Relaxed structures: Ta3Sn

In Ta3Sn, one Ta atom in 24 was replaced by Ti, Zr or Nb. All runs used one cell of 32 atoms, in which the atoms and the lattice relaxed.

Ti substituting for Ta in Ta3Sn (Pm-3n), 1 in 24, relaxed in PBE (VASP):
{"group": "I-4m2", "cell": {"a": 10.641, "c": 10.627}, "sites": [["Sn", "8i", 0, 0.2505, 0.3741], ["Sn", "8i", 0, 0.2516, 0.8732], ["Ta", "2a", 0, 0, 0], ["Ta", "2b", 0, 0, 0.5], ["Ta", "2c", 0, 0.5, 0.25], ["Ta", "4e", 0, 0, 0.2497], ["Ta", "4f", 0, 0.5, 0.5011], ["Ta", "16j", 0.1248, 0.2496, 0.1247], ["Ta", "16j", 0.1252, 0.2488, 0.6228], ["Ti", "2d", 0, 0.5, 0.75]]}

Zr substituting for Ta in Ta3Sn (Pm-3n), 1 in 24, relaxed in PBE (VASP):
{"group": "I-4m2", "cell": {"a": 10.673, "c": 10.655}, "sites": [["Sn", "8i", 0, 0.2484, 0.875], ["Sn", "8i", 0, 0.2499, 0.3742], ["Ta", "2a", 0, 0, 0], ["Ta", "2b", 0, 0, 0.5], ["Ta", "2c", 0, 0.5, 0.25], ["Ta", "4e", 0, 0, 0.2499], ["Ta", "4f", 0, 0.5, 0.0031], ["Ta", "16j", 0.1249, 0.2501, 0.1255], ["Ta", "16j", 0.1256, 0.2475, 0.6229], ["Zr", "2d", 0, 0.5, 0.75]]}

Nb substituting for Ta in Ta3Sn (Pm-3n), 1 in 24, relaxed in PBE (VASP):
{"group": "I-4m2", "cell": {"a": 10.647, "c": 10.628}, "sites": [["Nb", "2d", 0, 0.5, 0.75], ["Sn", "8i", 0, 0.2501, 0.8745], ["Sn", "8i", 0, 0.2503, 0.3749], ["Ta", "2a", 0, 0, 0], ["Ta", "2b", 0, 0, 0.5], ["Ta", "2c", 0, 0.5, 0.25], ["Ta", "4e", 0, 0, 0.25], ["Ta", "4f", 0, 0.5, 0.502], ["Ta", "16j", 0.1251, 0.2501, 0.125], ["Ta", "16j", 0.1254, 0.2491, 0.6245]]}
